Relaxed structures: V3B4

Films of V3B4 with (100) faces were cut to different thicknesses. Each has the bulk's composition, and bare surfaces. The in-plane lattice was held at the bulk's, and all atoms relaxed.

V3B4 (Immm), relaxed in PBEsol (GPAW):
{"group": "Immm", "cell": {"a": 2.965, "b": 3.015, "c": 13.144}, "sites": [["B", "4i", 0, 0, 0.3633], ["B", "4j", 0, 0.5, 0.0656], ["V", "2b", 0, 0.5, 0.5], ["V", "4i", 0, 0, 0.1877]]}

The (100) surface of V3B4 (Immm), 4.4 Å film, relaxed in PBEsol (GPAW):
21
Lattice="13.1439 0 0 0 3.0154 0 0 0 15.9614" pbc="T T F"
B 5.705 0 6.502
B 7.439 0 6.502
B 1.751 1.508 6.523
B 11.393 1.508 6.523
V 0 0 6.57
V 4.129 1.508 6.586
V 9.015 1.508 6.586
V 2.479 0 7.981
B 4.781 0 7.981
B 8.362 0 7.981
V 10.665 0 7.981
B 0.854 1.508 7.981
V 6.572 1.508 7.981
B 12.29 1.508 7.981
V 0 0 9.392
B 1.751 1.508 9.438
V 4.129 1.508 9.376
V 9.015 1.508 9.376
B 11.393 1.508 9.438
B 5.705 0 9.459
B 7.439 0 9.459

The (100) surface of V3B4 (Immm), 5.9 Å film, relaxed in PBEsol (GPAW):
28
Lattice="13.1439 0 0 0 3.0154 0 0 0 17.4421" pbc="T T F"
B 5.701 0 6.457
B 7.443 0 6.457
B 1.746 1.508 6.546
B 11.398 1.508 6.546
V 0 0 6.631
V 4.119 1.508 6.559
V 9.025 1.508 6.559
B 4.786 0 7.946
B 8.358 0 7.946
V 6.572 1.508 7.899
V 2.468 0 7.973
V 10.676 0 7.973
B 0.859 1.508 8.015
B 12.285 1.508 8.015
B 5.713 0 9.427
B 7.431 0 9.427
V 0 0 9.543
B 1.786 1.508 9.497
V 4.104 1.508 9.469
V 9.04 1.508 9.469
B 11.358 1.508 9.497
V 6.572 1.508 10.811
V 2.453 0 10.883
B 4.826 0 10.896
B 8.317 0 10.896
V 10.691 0 10.883
B 0.871 1.508 10.986
B 12.273 1.508 10.986

The (100) surface of V3B4 (Immm), 7.4 Å film, relaxed in PBEsol (GPAW):
35
Lattice="13.1439 0 0 0 3.0154 0 0 0 18.9228" pbc="T T F"
B 5.709 0 6.496
B 7.435 0 6.496
B 1.753 1.508 6.523
B 11.391 1.508 6.523
V 0 0 6.599
V 4.121 1.508 6.58
V 9.023 1.508 6.58
V 2.479 0 7.944
V 10.665 0 7.944
V 6.572 1.508 7.943
B 4.783 0 7.972
B 8.361 0 7.972
B 0.861 1.508 7.981
B 12.283 1.508 7.981
V 0 0 9.461
B 5.71 0 9.461
B 7.434 0 9.461
B 1.791 1.508 9.461
V 4.115 1.508 9.461
V 9.029 1.508 9.461
B 11.353 1.508 9.461
B 0.861 1.508 10.942
B 12.283 1.508 10.942
V 2.479 0 10.979
B 4.783 0 10.951
B 8.361 0 10.951
V 10.665 0 10.979
V 6.572 1.508 10.98
V 0 0 12.324
V 4.121 1.508 12.343
V 9.023 1.508 12.343
B 5.709 0 12.427
B 7.435 0 12.427
B 1.753 1.508 12.4
B 11.391 1.508 12.4
